Relaxed structures: MoAsBr

Sheets with different numbers of (0001) layers were taken from layered MoAsBr, stacked as in the bulk. Indices refer to the conventional cell of the ordered crystal (R3m). Each sheet stands free in vacuum, and its atoms and in-plane lattice relaxed.

MoAsBr (R3m), relaxed in LDA (CP2K):
{"group": "R3m", "cell": {"a": 3.235, "c": 19.112}, "sites": [["As", "3a", 0, 0, 0.2429], ["Br", "3a", 0, 0, 0.4245], ["Mo", "3a", 0, 0, 0.9986]]}

A sheet of MoAsBr (R3m), 1 layer, relaxed in PBE+D3(BJ) (GPAW):
3
Lattice="3.2549 0 0 -1.6275 2.8188 0 0 0 16.5036" pbc="T T F"
Br 1.627 0.94 6.481
Mo 0 0 8.265
As 1.627 0.94 10.034

A sheet of MoAsBr (R3m), 1 layer, relaxed in LDA (CP2K):
3
Lattice="3.2176 0 0 -1.6088 2.7865 0 0 0 16.5036" pbc="T T F"
Br 1.609 0.929 6.493
Mo 0 0 8.27
As 1.609 0.929 10.017

A sheet of MoAsBr (R3m), 2 layers, relaxed in PBE+D3(BJ) (GPAW):
6
Lattice="3.2591 0 0 -1.6296 2.8225 0 0 0 22.9411" pbc="T T F"
Br 1.63 0.941 6.412
Mo 0 0 8.208
As 1.63 0.941 9.953
Br 0 1.882 12.999
Mo 1.63 0.941 14.774
As 0 1.882 16.526

A sheet of MoAsBr (R3m), 2 layers, relaxed in LDA (CP2K):
6
Lattice="3.2284 0 0 -1.6142 2.7959 0 0 0 22.9411" pbc="T T F"
Br 1.614 0.932 6.463
Mo 0 0 8.251
As 1.614 0.932 9.97
Br 0 1.864 12.976
Mo 1.614 0.932 14.745
As 0 1.864 16.468

A sheet of MoAsBr (R3m), 4 layers, relaxed in PBE+D3(BJ) (GPAW):
12
Lattice="3.2579 0 0 -1.629 2.8214 0 0 0 35.8161" pbc="T T F"
Br 1.629 0.94 6.352
Mo 0 0 8.158
As 1.629 0.94 9.896
Br 0 1.881 12.9
Mo 1.629 0.94 14.676
As 0 1.881 16.413
Br 0 0 19.413
Mo 0 1.881 21.186
As 0 0 22.924
Br 1.629 0.94 25.924
Mo 0 0 27.704
As 1.629 0.94 29.446

A sheet of MoAsBr (R3m), 4 layers, relaxed in LDA (CP2K):
12
Lattice="3.2311 0 0 -1.6155 2.7982 0 0 0 35.8161" pbc="T T F"
Br 1.616 0.933 6.5
Mo 0 0 8.297
As 1.616 0.933 10.006
Br 0 1.865 12.957
Mo 1.616 0.933 14.725
As 0 1.865 16.437
Br 0 0 19.385
Mo 0 1.865 21.152
As 0 0 22.863
Br 1.616 0.933 25.805
Mo 0 0 27.578
As 1.616 0.933 29.289
